Relaxed structures: HfO2

The outermost plane of O on both faces of a (001) film of HfO2 was replaced by S or Se. The film has 12 atoms in its cell. They relaxed, at the in-plane lattice that an earlier step gave it.

A (001) film of HfO2, about 10 Å thick, relaxed in PBEsol (VASP):
12
Lattice="3.9871 0 0 0 3.9871 0 0 0 21.8457" pbc="T T F"
O 0 0 6.537
Hf 0 1.994 7.061
O 1.994 1.994 7.525
O 0 1.994 9.112
Hf 1.994 1.994 9.612
O 1.994 0 10.115
O 1.994 1.994 11.731
Hf 1.994 0 12.233
O 0 0 12.734
O 1.994 0 14.32
Hf 0 0 14.784
O 0 1.994 15.309

A (001) film of HfO2, about 10 Å thick, with S for the outermost O, relaxed in PBEsol (VASP):
12
Lattice="3.9871 0 0 0 3.9871 0 0 0 21.8674" pbc="T T F"
S 0 0 5.69
Hf 0 1.994 7.023
O 1.994 1.994 7.539
O 0 1.994 9.111
Hf 1.994 1.994 9.623
O 1.994 0 10.12
O 1.994 1.994 11.747
Hf 1.994 0 12.245
O 0 0 12.756
O 1.994 0 14.329
Hf 0 0 14.844
S 0 1.994 16.177

A (001) film of HfO2, about 10 Å thick, with Se for the outermost O, relaxed in PBEsol (VASP):
12
Lattice="3.9871 0 0 0 3.9871 0 0 0 21.8674" pbc="T T F"
Se 0 0 5.49
Hf 0 1.994 7.02
O 1.994 1.994 7.536
O 0 1.994 9.113
Hf 1.994 1.994 9.623
O 1.994 0 10.12
O 1.994 1.994 11.747
Hf 1.994 0 12.244
O 0 0 12.755
O 1.994 0 14.331
Hf 0 0 14.848
Se 0 1.994 16.377
